Orthorhombic Mg4La6GaSn from first principles

Mg4La6GaSn was modelled from Mg2La3Sn (Cmmm) by making a 1 + 1 superlattice of Sn and Ga (001) planes ({001} on the underlying tetragonal axes).

How was it computed?
The geometry is from PBEsol (VASP, 450 eV cutoff) under symmetry constraints. Single-point runs followed with the hybrid HSE06 (VASP). Values from the machine-learned potential SevenNet-l3i5 follow a separate relaxation.

Computing times, on virtual CPUs of a shared Intel Xeon server
Method | k-points | One run
PBEsol (VASP) | 6×6×4 | 3.4 min on 8 CPUs
r2SCAN (VASP) | 6×6×4 | 5.5 min on 16 CPUs
HSE06 (VASP) | 6×6×4 | 30 min on 16 CPUs
SevenNet-l3i5 | n/a | under 1 s on 1 CPU
One run is the wall time to compute the 12-atom cell from scratch, at fixed geometry with those k-points, plus any analysis of its bands, orbitals and charges, which differs between methods. HSE06 (VASP) takes its exact exchange from every second k-point along each axis.

HSE06 tends to make a metal's bands too wide and its moments too large, so a GGA is often nearer to measurement. The density of states is a broadened average over interpolated bands, and can be 20% or more from the value at the Fermi level itself. The k-mesh alone can make changes of about 3% in the density of states, so its trend here is hardly resolved.

What does the calculation predict?
Property | PBEsol | HSE06 | SevenNet-l3i5
Formation energy (eV/atom) | −0.300 | n/a | −0.344
Volume per atom (Å³) | 28.93 | n/a | 30.55
Bulk modulus (GPa) | n/a | n/a | 37
Density of states within 0.4 eV of E_F (states/eV per atom) | 0.88 | 0.62 | n/a

It has no band gap in PBEsol, and the states at the Fermi level are mainly La d. It has none in HSE06 either. PBEsol in the program GPAW has no result, as it didn't converge within the allowed steps.

What is known of its stability?
At 0 K, SevenNet-l3i5 finds no imaginary vibration in a supercell of 24 atoms.

Where are the atoms?
The crystal is orthorhombic (Cmmm). Its primitive cell in extended XYZ format, in Å:
12
Lattice="1.7224 -5.1722 0 -8.663 -0.0119 0 0 0 -7.744" pbc="T T T"
Mg -4.235 -4.283 -5.808
Mg -4.201 -4.272 -1.936
Mg -2.706 -0.901 -5.808
Mg -2.74 -0.912 -1.936
Ga 0.861 -2.586 -5.808
Sn 0.861 -2.586 -1.936
La 0 0 -7.683
La 0 0 -3.933
La -1.619 -3.412 -7.689
La -1.619 -3.412 -3.927
La -5.322 -1.772 -7.689
La -5.322 -1.772 -3.927